Monoclinic W4Se7Te from first principles

The starting structure is that of WSe2 (P6_3/mmc), with 1/8 of the Se replaced by Te in one ordered arrangement.

r2SCAN+D3(BJ): meta-GGA DFT (VASP), gave the structure
PBE+D3(BJ): plane-wave DFT (VASP), relaxed for itself
MACE-MPA-0+D3(BJ): machine-learned potential, relaxed for itself

Computing times, on virtual CPUs of a shared server
Method | k-points | One run
r2SCAN+D3(BJ) (VASP) | 5×8×2 | not given
r2SCAN+D3(BJ) (GPAW) | 5×8×2 | 4 min on 8 CPUs
PBE+D3(BJ) (VASP) | 5×8×2 | not given
MACE-MPA-0+D3(BJ) | n/a | under 1 s on 1 CPU
One run is the wall time to compute the 12-atom cell from scratch, at fixed geometry with those k-points, plus any analysis of its bands, orbitals and charges, which differs between methods.

Property | r2SCAN+D3(BJ) | PBE+D3(BJ) | MACE-MPA-0+D3(BJ)
Formation energy (eV/atom) | −0.538 | −0.485 | −0.530
Bulk modulus (GPa) | n/a | n/a | 67

mBJ in the program VASP has no result, as it failed a test of convergence.

At 0 K, MACE-MPA-0+D3(BJ) finds no imaginary vibration in a supercell of 24 atoms.

The crystal is monoclinic (Pm). Its primitive cell in extended XYZ format, in Å:
12
Lattice="-5.7583 0 0.0018 0 3.3277 0 0.0044 0 -13.2667" pbc="T T T"
Se -0.959 1.664 -11.526
Se -1.919 0 -5.018
Se -0.965 1.664 -8.193
Se -1.911 0 -1.703
Se -4.794 1.664 -5.016
Se -3.831 0 -8.232
Se -4.801 1.664 -1.706
Te -3.836 0 -11.749
W -1.894 0 -9.865
W -0.959 1.664 -3.364
W -4.821 1.664 -9.86
W -3.835 0 -3.357